Crystal record: TaV2Ru (F-43m)

The starting structure is a calculated one from the Open Quantum Materials Database.

How was it computed?
We optimised the atoms and lattice with plane-wave r2SCAN in our DFT code, keeping the symmetry. We then ran the hybrid HSE06 (our DFT code) on the result. For comparison we relaxed it with PBEsol (our DFT code) and the machine-learned potential PET-OMat-S.

Computing times, on virtual CPUs of a shared AMD EPYC server
Method | k-points | One run
r2SCAN (our DFT code) | 10×10×10 | 22 s on 1 CPU
r2SCAN (VASP) | 10×10×10 | not given
PBEsol (our DFT code) | 10×10×10 | 14 s on 1 CPU
r2SCAN+SOC (our DFT code) | 10×10×10 | 1.8 min on 1 CPU
TM (VASP) | 10×10×10 | not given
HSE06 (our DFT code) | 10×10×10 | 34 s on 6 CPUs
PET-OMat-S | n/a | under 1 s on 1 CPU
One run is the wall time to compute the 4-atom cell from scratch, at fixed geometry with those k-points, plus any analysis of its bands, orbitals and charges, which differs between methods.

The Fermi velocity is from interpolated bands, which at times puts it 10 to 20% too low. HSE06 tends to make a metal's bands too wide and its moments too large, so a GGA is often nearer to measurement. The density of states is a broadened average over interpolated bands, and can be 20% or more from the value at the Fermi level itself.

Where are the atoms?
Cubic, F-43m (No. 216), with a = 6.128 Å
V 4b (0, 0, 1/2), 4c (1/4, 1/4, 1/4)
Ru 4d (1/4, 1/4, 3/4)
Ta 4a (0, 0, 0)

What does the calculation predict?
Property | r2SCAN | HSE06 | PBEsol | PET-OMat-S
Formation energy (eV/atom) | −0.281 | n/a | −0.244 | −0.241
Volume per atom (Å³) | 14.38 | n/a | 14.12 | 14.62
Bulk modulus (GPa) | n/a | n/a | 242 | 216
Density of states at E_F (states/eV per atom) | 0.64 | 0.57 | 0.63 | n/a
Shear modulus (GPa) | n/a | n/a | 93 | 78
Debye temperature from elasticity (K) | n/a | n/a | 396 | 365
Highest phonon at Γ (cm⁻¹) | n/a | n/a | 282 | 268
Mean Fermi velocity (10⁵ m/s) | 4.4 | 5.1 | 4.5 | n/a

It has no band gap in r2SCAN, and the states at the Fermi level are mainly V d. It has none in HSE06 either.

What is known of its stability?
At 0 K, PBEsol finds no imaginary vibration at the zone centre.